Relaxed structures: Sr2TaNO3

Hydrostatic pressure was applied to Sr2TaNO3. The atoms and the lattice relaxed at each pressure.

Sr2TaNO3 (Immm), unstable to distortion according to a learned potential, relaxed in PBEsol (VASP):
{"group": "Immm", "cell": {"a": 3.996, "b": 4.054, "c": 12.584}, "sites": [["N", "2d", 0, 0.5, 0], ["O", "2b", 0, 0.5, 0.5], ["O", "4i", 0, 0, 0.1613], ["Sr", "4i", 0, 0, 0.3552], ["Ta", "2a", 0, 0, 0]]}

Sr2TaNO3 (Immm), at 2 GPa, relaxed in HSE06 (VASP):
{"group": "Immm", "cell": {"a": 3.987, "b": 4.037, "c": 12.588}, "sites": [["N", "2d", 0, 0.5, 0], ["O", "2b", 0, 0.5, 0.5], ["O", "4i", 0, 0, 0.1607], ["Sr", "4i", 0, 0, 0.3547], ["Ta", "2a", 0, 0, 0]]}

Sr2TaNO3 (Immm), at 2 GPa, relaxed in PBEsol (VASP):
{"group": "Immm", "cell": {"a": 3.979, "b": 4.037, "c": 12.523}, "sites": [["N", "2d", 0, 0.5, 0], ["O", "2b", 0, 0.5, 0.5], ["O", "4i", 0, 0, 0.1618], ["Sr", "4i", 0, 0, 0.3551], ["Ta", "2a", 0, 0, 0]]}

Sr2TaNO3 (Immm), at 2 GPa, relaxed in r2SCAN (VASP):
{"group": "Immm", "cell": {"a": 3.993, "b": 4.042, "c": 12.631}, "sites": [["N", "2d", 0, 0.5, 0], ["O", "2b", 0, 0.5, 0.5], ["O", "4i", 0, 0, 0.161], ["Sr", "4i", 0, 0, 0.3545], ["Ta", "2a", 0, 0, 0]]}

Sr2TaNO3 (Immm), at 4 GPa, relaxed in HSE06 (VASP):
{"group": "Immm", "cell": {"a": 3.972, "b": 4.021, "c": 12.53}, "sites": [["N", "2d", 0, 0.5, 0], ["O", "2b", 0, 0.5, 0.5], ["O", "4i", 0, 0, 0.1611], ["Sr", "4i", 0, 0, 0.3545], ["Ta", "2a", 0, 0, 0]]}

Sr2TaNO3 (Immm), at 4 GPa, relaxed in PBEsol (VASP):
{"group": "Immm", "cell": {"a": 3.964, "b": 4.021, "c": 12.466}, "sites": [["N", "2d", 0, 0.5, 0], ["O", "2b", 0, 0.5, 0.5], ["O", "4i", 0, 0, 0.1623], ["Sr", "4i", 0, 0, 0.355], ["Ta", "2a", 0, 0, 0]]}

Sr2TaNO3 (Immm), at 4 GPa, relaxed in r2SCAN (VASP):
{"group": "Immm", "cell": {"a": 3.978, "b": 4.027, "c": 12.574}, "sites": [["N", "2d", 0, 0.5, 0], ["O", "2b", 0, 0.5, 0.5], ["O", "4i", 0, 0, 0.1615], ["Sr", "4i", 0, 0, 0.3544], ["Ta", "2a", 0, 0, 0]]}

Sr2TaNO3 (Immm), at 6 GPa, relaxed in HSE06 (VASP):
{"group": "Immm", "cell": {"a": 3.957, "b": 4.007, "c": 12.477}, "sites": [["N", "2d", 0, 0.5, 0], ["O", "2b", 0, 0.5, 0.5], ["O", "4i", 0, 0, 0.1616], ["Sr", "4i", 0, 0, 0.3544], ["Ta", "2a", 0, 0, 0]]}

Sr2TaNO3 (Immm), at 6 GPa, relaxed in PBEsol (VASP):
{"group": "Immm", "cell": {"a": 3.949, "b": 4.006, "c": 12.412}, "sites": [["N", "2d", 0, 0.5, 0], ["O", "2b", 0, 0.5, 0.5], ["O", "4i", 0, 0, 0.1627], ["Sr", "4i", 0, 0, 0.3549], ["Ta", "2a", 0, 0, 0]]}

Sr2TaNO3 (Immm), at 6 GPa, relaxed in r2SCAN (VASP):
{"group": "Immm", "cell": {"a": 3.963, "b": 4.012, "c": 12.521}, "sites": [["N", "2d", 0, 0.5, 0], ["O", "2b", 0, 0.5, 0.5], ["O", "4i", 0, 0, 0.1619], ["Sr", "4i", 0, 0, 0.3543], ["Ta", "2a", 0, 0, 0]]}

Sr2TaNO3 (Immm), at 8 GPa, relaxed in HSE06 (VASP):
{"group": "Immm", "cell": {"a": 3.943, "b": 3.993, "c": 12.427}, "sites": [["N", "2d", 0, 0.5, 0], ["O", "2b", 0, 0.5, 0.5], ["O", "4i", 0, 0, 0.162], ["Sr", "4i", 0, 0, 0.3544], ["Ta", "2a", 0, 0, 0]]}

Sr2TaNO3 (Immm), at 8 GPa, relaxed in PBEsol (VASP):
{"group": "Immm", "cell": {"a": 3.935, "b": 3.992, "c": 12.362}, "sites": [["N", "2d", 0, 0.5, 0], ["O", "2b", 0, 0.5, 0.5], ["O", "4i", 0, 0, 0.1631], ["Sr", "4i", 0, 0, 0.3549], ["Ta", "2a", 0, 0, 0]]}

Sr2TaNO3 (Immm), at 8 GPa, relaxed in r2SCAN (VASP):
{"group": "Immm", "cell": {"a": 3.949, "b": 3.998, "c": 12.47}, "sites": [["N", "2d", 0, 0.5, 0], ["O", "2b", 0, 0.5, 0.5], ["O", "4i", 0, 0, 0.1623], ["Sr", "4i", 0, 0, 0.3543], ["Ta", "2a", 0, 0, 0]]}
